MgGe5O6 (Pmm2)

MgGe5O6 was derived from MgSn5O6 (Pmm2; itself made from SnO by substitution) by replacing Sn by Ge.

How was it computed?
Our DFT code relaxed the cell in r2SCAN+rVV10, with our DFT code's soft PAW datasets, plane waves to 500 eV, Gaussian smearing of 0.02 eV. That geometry also served for the hybrid HSEsol (our DFT code). A copy was also relaxed with rVV10 (our DFT code).

Computing times, on virtual CPUs of a shared Intel Xeon (Granite Rapids) server
Method | k-points | One run
r2SCAN+rVV10 (our DFT code) | 7×2×5 | 2.3 min on 1 CPU
r2SCAN+rVV10 (VASP) | 7×2×5 | not given
rVV10 (our DFT code) | 7×2×5 | 85 s on 1 CPU
r2SCAN (our DFT code) | 7×2×5 | 66 s on 1 CPU
HSEsol (our DFT code) | 4×1×3 | 59 s on 2 CPUs
One run is the wall time to compute the 12-atom cell from scratch, at fixed geometry with those k-points, plus any analysis of its bands, orbitals and charges, which differs between methods.

The cell's proportions changed by 24% as it relaxed. A machine-learned potential finds that this structure, once disturbed, distorts and gains at least 32 meV per atom.

Where are the atoms?
The crystal is orthorhombic (Pmm2). Its primitive cell in extended XYZ format, in Å:
12
Lattice="3.9517 0 0 0 9.6323 0 0 0 4.5347" pbc="T T T"
O 1.976 1.584 0.157
O 0 0 4.35
O 1.976 4.816 0.299
O 0 3.089 4.372
O 1.976 8.048 0.157
O 0 6.544 4.372
Mg 0 4.816 0.774
Ge 1.976 0 3.485
Ge 0 1.567 1.008
Ge 1.976 3.206 3.613
Ge 1.976 6.426 3.613
Ge 0 8.065 1.008

Mg has 4 O at 1.96 to 2.03 Å; Ge has 4 O at 1.92 to 2.16 Å.

What is known of its stability?
At 0 K, rVV10 finds it unstable, with imaginary vibration at the zone centre (down to 134i cm⁻¹).

What does the calculation predict?
Property | r2SCAN+rVV10 | HSEsol | rVV10
Band gap (eV) | 0.78 | 1.20 | 1.03
Formation energy (eV/atom) | −1.364 | n/a | −1.427
Volume per atom (Å³) | 14.38 | n/a | 15.56
Harmonic-mean electron mass (m_e) | 0.450 | n/a | 0.500
Harmonic-mean hole mass (m_e) | 0.91 | n/a | 1.23

In r2SCAN+rVV10 the gap is indirect; the valence edge is mainly O p and Ge s.